Relaxed structures: Rh5Sn

In Rh5Sn, a fraction x of the Sn atoms was replaced by Pb. Every composition used one cell of 12 atoms with 2 of these sites, and the atoms and the lattice relaxed.

Rh5Sn (started in Cmmm), relaxed in LDA (VASP):
{"group": "P2/m", "cell": {"a": 3.829, "b": 3.843, "c": 6.077, "beta": 108.36}, "sites": [["Rh", "1a", 0, 0, 0], ["Rh", "2m", 0.3274, 0, 0.6549], ["Rh", "2n", 0.1703, 0.5, 0.3402], ["Sn", "1e", 0.5, 0.5, 0]]}

Rh5Sn (started in Cmmm), relaxed in r2SCAN+rVV10 (our DFT code):
{"group": "P2/m", "cell": {"a": 3.861, "b": 3.882, "c": 6.109, "beta": 108.41}, "sites": [["Rh", "1a", 0, 0, 0], ["Rh", "2m", 0.328, 0, 0.6561], ["Rh", "2n", 0.1693, 0.5, 0.3387], ["Sn", "1e", 0.5, 0.5, 0]]}

Rh5Sn (started in Cmmm), relaxed in mBEEF (VASP):
{"group": "P2/m", "cell": {"a": 3.855, "b": 3.875, "c": 6.087, "beta": 108.35}, "sites": [["Rh", "1a", 0, 0, 0], ["Rh", "2m", 0.3267, 0, 0.6564], ["Rh", "2n", 0.1709, 0.5, 0.3396], ["Sn", "1e", 0.5, 0.5, 0]]}

Rh5Sn (started in Cmmm), relaxed in HSE06 (our DFT code):
{"group": "P2/m", "cell": {"a": 3.856, "b": 3.897, "c": 6.069, "beta": 108.47}, "sites": [["Rh", "1a", 0, 0, 0], ["Rh", "2m", 0.3283, 0, 0.6572], ["Rh", "2n", 0.1681, 0.5, 0.3366], ["Sn", "1e", 0.5, 0.5, 0]]}

Rh5Sn (started in Cmmm), relaxed in HISS (our DFT code):
{"group": "P2/m", "cell": {"a": 3.842, "b": 3.893, "c": 6.039, "beta": 108.48}, "sites": [["Rh", "1a", 0, 0, 0], ["Rh", "2m", 0.3292, 0, 0.659], ["Rh", "2n", 0.1676, 0.5, 0.3358], ["Sn", "1e", 0.5, 0.5, 0]]}

Rh5Sn (started in Cmmm), relaxed in BLYP (SIESTA):
{"group": "P2/m", "cell": {"a": 3.993, "b": 4.014, "c": 6.33, "beta": 108.37}, "sites": [["Rh", "1a", 0, 0, 0], ["Rh", "2m", 0.3265, 0, 0.6531], ["Rh", "2n", 0.17, 0.5, 0.3403], ["Sn", "1e", 0.5, 0.5, 0]]}

Rh10SnPb (C2/m), relaxed in LDA (VASP):
{"group": "C2/m", "cell": {"a": 7.691, "b": 7.715, "c": 6.114, "beta": 108.34}, "sites": [["Pb", "2a", 0, 0, 0], ["Rh", "4e", 0.25, 0.25, 0], ["Rh", "4i", 0.1627, 0.5, 0.6583], ["Rh", "4i", 0.1662, 0, 0.6569], ["Rh", "8j", 0.0869, 0.2518, 0.3477], ["Sn", "2b", 0, 0.5, 0]]}

Rh10SnPb (C2/m), relaxed in r2SCAN+rVV10 (our DFT code):
{"group": "C2/m", "cell": {"a": 7.758, "b": 7.797, "c": 6.148, "beta": 108.38}, "sites": [["Pb", "2a", 0, 0, 0], ["Rh", "4e", 0.25, 0.25, 0], ["Rh", "4i", 0.1627, 0.5, 0.6596], ["Rh", "4i", 0.1668, 0, 0.6582], ["Rh", "8j", 0.0867, 0.252, 0.3468], ["Sn", "2b", 0, 0.5, 0]]}

Rh10SnPb (C2/m), relaxed in mBEEF (VASP):
{"group": "C2/m", "cell": {"a": 7.749, "b": 7.783, "c": 6.122, "beta": 108.34}, "sites": [["Pb", "2a", 0, 0, 0], ["Rh", "4e", 0.25, 0.25, 0], ["Rh", "4i", 0.1617, 0.5, 0.6585], ["Rh", "4i", 0.1664, 0, 0.6579], ["Rh", "8j", 0.0872, 0.252, 0.3461], ["Sn", "2b", 0, 0.5, 0]]}

Rh10SnPb (C2/m), relaxed in HSE06 (our DFT code):
{"group": "C2/m", "cell": {"a": 7.751, "b": 7.824, "c": 6.107, "beta": 108.46}, "sites": [["Pb", "2a", 0, 0, 0], ["Rh", "4e", 0.25, 0.25, 0], ["Rh", "4i", 0.1627, 0.5, 0.6618], ["Rh", "4i", 0.1678, 0, 0.6599], ["Rh", "8j", 0.0865, 0.2523, 0.3454], ["Sn", "2b", 0, 0.5, 0]]}

Rh10SnPb (C2/m), relaxed in HISS (our DFT code):
{"group": "C2/m", "cell": {"a": 7.728, "b": 7.823, "c": 6.068, "beta": 108.49}, "sites": [["Pb", "2a", 0, 0, 0], ["Rh", "4e", 0.25, 0.25, 0], ["Rh", "4i", 0.1629, 0.5, 0.6632], ["Rh", "4i", 0.1682, 0, 0.6608], ["Rh", "8j", 0.086, 0.2527, 0.3432], ["Sn", "2b", 0, 0.5, 0]]}

Rh10SnPb (C2/m), relaxed in BLYP (SIESTA):
{"group": "C2/m", "cell": {"a": 8.041, "b": 8.061, "c": 6.382, "beta": 108.33}, "sites": [["Pb", "2a", 0, 0, 0], ["Rh", "4e", 0.25, 0.25, 0], ["Rh", "4i", 0.1611, 0.5, 0.6578], ["Rh", "4i", 0.1666, 0, 0.6543], ["Rh", "8j", 0.0877, 0.2526, 0.3501], ["Sn", "2b", 0, 0.5, 0]]}

Rh5Pb (P2/m), relaxed in r2SCAN (our DFT code):
{"group": "P2/m", "cell": {"a": 3.908, "b": 3.925, "c": 6.223, "beta": 108.3}, "sites": [["Pb", "1e", 0.5, 0.5, 0], ["Rh", "1a", 0, 0, 0], ["Rh", "2m", 0.3249, 0, 0.6497], ["Rh", "2n", 0.1717, 0.5, 0.3438]]}

Rh5Pb (P2/m), relaxed in PBEsol (our DFT code) (doubtful: it relaxed to a cell whose proportions differ from the given one's by over 8%):
{"group": "P2/m", "cell": {"a": 3.889, "b": 3.896, "c": 6.196, "beta": 108.27}, "sites": [["Pb", "1e", 0.5, 0.5, 0], ["Rh", "1a", 0, 0, 0], ["Rh", "2m", 0.325, 0, 0.6501], ["Rh", "2n", 0.1725, 0.5, 0.3447]]}

Rh5Pb (P2/m), relaxed in r2SCAN+rVV10 (our DFT code):
{"group": "P2/m", "cell": {"a": 3.895, "b": 3.91, "c": 6.196, "beta": 108.31}, "sites": [["Pb", "1e", 0.5, 0.5, 0], ["Rh", "1a", 0, 0, 0], ["Rh", "2m", 0.3251, 0, 0.6503], ["Rh", "2n", 0.1717, 0.5, 0.3437]]}

Rh5Pb (P2/m), relaxed in HSE06 (our DFT code):
{"group": "P2/m", "cell": {"a": 3.889, "b": 3.923, "c": 6.156, "beta": 108.35}, "sites": [["Pb", "1e", 0.5, 0.5, 0], ["Rh", "1a", 0, 0, 0], ["Rh", "2m", 0.3254, 0, 0.6517], ["Rh", "2n", 0.1706, 0.5, 0.342]]}
